Relaxed structures: Sn3Si5Ge8

The amount of P in Sn3Si5Ge8 was varied, by putting it in place of one Ge atom (site 4 of 8) in cells of 48 and 16 atoms. In each cell the atoms and the lattice relaxed.

Sn3Si5Ge8 (R3m), relaxed in rev-vdW-DF2 (CP2K):
{"group": "R3m", "cell": {"a": 4.133, "c": 81.303}, "sites": [["Ge", "3a", 0, 0, 0.0282], ["Ge", "3a", 0, 0, 0.1591], ["Ge", "3a", 0, 0, 0.2832], ["Ge", "3a", 0, 0, 0.4075], ["Ge", "3a", 0, 0, 0.5317], ["Ge", "3a", 0, 0, 0.6558], ["Ge", "3a", 0, 0, 0.7798], ["Ge", "3a", 0, 0, 0.904], ["Si", "3a", 0, 0, 0.5017], ["Si", "3a", 0, 0, 0.6258], ["Si", "3a", 0, 0, 0.7501], ["Si", "3a", 0, 0, 0.8743], ["Si", "3a", 0, 0, 0.9985], ["Sn", "3a", 0, 0, 0.1259], ["Sn", "3a", 0, 0, 0.2501], ["Sn", "3a", 0, 0, 0.3743]]}

P substituting for Ge (site 4 of 8) in Sn3Si5Ge8 (R3m), 4.17% P, relaxed in r2SCAN (our DFT code):
48
Lattice="6.113 -3.5313 0.0003 6.1112 3.5283 0.0006 2.0392 1.1774 26.5605" pbc="T T T"
Si 4.075 0.001 0.123
Si 8.151 -0.003 0.123
Si 6.112 3.529 0.123
Ge 6.112 -1.178 0.866
Ge 4.075 2.353 0.876
Ge 8.149 2.351 0.866
Si 6.113 -1.178 3.273
Si 4.075 2.353 3.29
Si 8.149 2.351 3.273
Ge 2.031 1.173 4.016
Ge 6.118 1.172 4.017
Ge 10.187 1.181 4.017
Sn 2.023 1.168 6.667
Sn 6.127 1.167 6.667
Sn 10.187 1.191 6.668
Ge 4.075 0.025 7.679
Ge 8.172 -0.015 7.679
Ge 6.089 3.515 7.68
Si 4.077 0.038 10.054
Si 8.184 -0.019 10.054
Si 6.08 3.51 10.055
Ge 6.113 -1.178 10.779
P 4.075 2.353 10.752
Ge 8.15 2.352 10.78
Si 4.075 2.353 13.086
Si 6.113 -1.178 13.162
Si 8.15 2.352 13.162
Ge 2.04 1.178 13.849
Ge 6.109 1.177 13.849
Ge 10.187 1.17 13.849
Sn 2.054 1.186 16.499
Sn 6.099 1.185 16.5
Sn 10.189 1.158 16.5
Ge 4.076 -0.012 17.508
Ge 8.141 0.005 17.508
Ge 6.123 3.535 17.509
Si 4.076 -0.004 19.895
Si 8.147 0.001 19.895
Si 6.117 3.531 19.896
Ge 6.114 -1.177 20.641
Ge 4.075 2.353 20.63
Ge 8.151 2.352 20.642
Sn 6.114 -1.176 23.289
Sn 4.075 2.353 23.282
Sn 8.152 2.352 23.29
Ge 2.039 1.177 24.298
Ge 6.112 1.178 24.298
Ge 10.189 1.173 24.298

P substituting for Ge (site 4 of 8) in Sn3Si5Ge8 (R3m), 4.17% P, relaxed in PBEsol (our DFT code):
48
Lattice="6.1003 -3.5255 0.0005 6.0973 3.5203 0.001 2.0357 1.1753 26.5242" pbc="T T T"
Si 4.066 0.001 0.13
Si 8.134 -0.005 0.13
Si 6.098 3.521 0.13
Ge 6.099 -1.176 0.866
Ge 4.066 2.347 0.88
Ge 8.131 2.345 0.866
Si 6.099 -1.177 3.271
Si 4.066 2.347 3.292
Si 8.131 2.345 3.272
Ge 2.025 1.169 4.01
Ge 6.105 1.168 4.011
Ge 10.164 1.178 4.011
Sn 2.016 1.164 6.655
Sn 6.117 1.163 6.655
Sn 10.166 1.191 6.656
Ge 4.066 0.028 7.672
Ge 8.158 -0.018 7.673
Ge 6.072 3.506 7.673
Si 4.069 0.045 10.046
Si 8.174 -0.024 10.047
Si 6.06 3.499 10.047
P 4.066 2.348 10.737
Ge 6.101 -1.176 10.765
Ge 8.132 2.346 10.766
Si 6.101 -1.176 13.147
Si 4.067 2.348 13.065
Si 8.132 2.346 13.147
Ge 2.037 1.176 13.823
Ge 6.095 1.174 13.824
Ge 10.165 1.165 13.824
Sn 2.053 1.185 16.468
Sn 6.084 1.184 16.469
Sn 10.167 1.152 16.469
Ge 4.068 -0.015 17.486
Ge 8.121 0.005 17.486
Ge 6.112 3.529 17.488
Si 4.068 -0.005 19.871
Si 8.13 0 19.871
Si 6.104 3.524 19.873
Ge 6.101 -1.175 20.609
Ge 4.066 2.348 20.595
Ge 8.133 2.346 20.61
Sn 4.066 2.348 23.24
Sn 6.102 -1.174 23.25
Sn 8.135 2.346 23.251
Ge 2.034 1.174 24.269
Ge 6.098 1.176 24.27
Ge 10.168 1.168 24.27

P substituting for Ge (site 4 of 8) in Sn3Si5Ge8 (R3m), 4.17% P, relaxed in rev-vdW-DF2 (CP2K):
48
Lattice="6.2046 -3.5854 0.0008 6.2019 3.5807 0.0016 2.0725 1.1966 26.9674" pbc="T T T"
Si 4.135 0 0.132
Si 8.273 -0.004 0.133
Si 6.203 3.581 0.133
Ge 6.204 -1.196 0.882
Ge 4.135 2.388 0.895
Ge 8.271 2.385 0.883
Si 6.204 -1.196 3.319
Si 4.135 2.387 3.339
Si 8.271 2.386 3.32
Ge 2.06 1.189 4.072
Ge 6.21 1.188 4.073
Ge 10.338 1.199 4.074
Sn 2.053 1.185 6.774
Sn 6.221 1.184 6.774
Sn 10.34 1.21 6.775
Ge 4.136 0.03 7.799
Ge 8.298 -0.018 7.8
Ge 6.176 3.566 7.801
Si 8.319 -0.026 10.21
Si 4.139 0.051 10.209
Si 6.16 3.557 10.211
Ge 6.206 -1.195 10.944
P 4.137 2.389 10.916
Ge 8.273 2.387 10.945
Si 4.137 2.388 13.267
Si 6.206 -1.195 13.355
Si 8.273 2.387 13.356
Ge 2.073 1.197 14.053
Ge 6.201 1.195 14.054
Ge 10.34 1.187 14.054
Sn 2.089 1.206 16.754
Sn 6.19 1.205 16.755
Sn 10.343 1.173 16.756
Ge 4.139 -0.013 17.78
Ge 8.263 0.006 17.781
Ge 6.217 3.59 17.782
Si 4.14 -0.004 20.201
Si 8.271 0.002 20.202
Si 6.211 3.586 20.203
Ge 4.138 2.389 20.939
Ge 6.208 -1.194 20.954
Ge 8.274 2.388 20.954
Sn 4.138 2.389 23.641
Sn 6.209 -1.193 23.651
Sn 8.276 2.388 23.651
Ge 2.071 1.196 24.679
Ge 6.205 1.197 24.68
Ge 10.344 1.19 24.681

P substituting for Ge (site 4 of 8) in Sn3Si5Ge8 (R3m), 12.5% P, relaxed in r2SCAN (our DFT code):
16
Lattice="-4.0867 0 0 2.0433 -3.5392 0 0 -2.3594 26.1521" pbc="T T T"
Si -2.043 -3.539 0.153
Ge -2.043 -1.18 0.901
Si -2.043 -1.18 3.312
Ge 0 -2.359 4.054
Sn 0 -2.359 6.707
Ge -2.043 -3.539 7.701
Si -2.043 -3.539 10.078
P -2.043 -1.18 10.538
Si -2.043 -1.18 12.803
Ge 0 -2.359 13.478
Sn 0 -2.359 16.129
Ge -2.043 -3.539 17.133
Si -2.043 -3.539 19.519
Ge 0 -4.719 20.264
Sn 0 -4.719 22.914
Ge 0 -2.359 23.919

P substituting for Ge (site 4 of 8) in Sn3Si5Ge8 (R3m), 12.5% P, relaxed in PBEsol (our DFT code):
16
Lattice="-4.0792 0 0 2.0396 -3.5327 0 0 -2.3551 26.0584" pbc="T T T"
Si -2.04 -3.533 0.169
Ge -2.04 -1.178 0.908
Si -2.04 -1.178 3.317
Ge 0 -2.355 4.051
Sn 0 -2.355 6.697
Ge -2.04 -3.533 7.696
Si -2.04 -3.533 10.072
P -2.04 -1.178 10.486
Si -2.04 -1.178 12.745
Ge 0 -2.355 13.397
Sn 0 -2.355 16.041
Ge -2.04 -3.533 17.058
Si -2.04 -3.533 19.442
Ge 0 -4.71 20.18
Sn 0 -4.71 22.823
Ge 0 -2.355 23.841

P substituting for Ge (site 4 of 8) in Sn3Si5Ge8 (R3m), 12.5% P, relaxed in rev-vdW-DF2 (CP2K):
16
Lattice="-4.1466 0 0 2.0733 -3.5911 0 0 -2.3941 26.4887" pbc="T T T"
Si -2.073 -3.591 0.171
Ge -2.073 -1.197 0.924
Si -2.073 -1.197 3.363
Ge 0 -2.394 4.113
Sn 0 -2.394 6.813
Ge -2.073 -3.591 7.821
Si -2.073 -3.591 10.23
P -2.073 -1.197 10.664
Si -2.073 -1.197 12.944
Ge 0 -2.394 13.62
Sn 0 -2.394 16.317
Ge -2.073 -3.591 17.343
Si -2.073 -3.591 19.762
Ge 0 -4.788 20.512
Sn 0 -4.788 23.209
Ge 0 -2.394 24.239
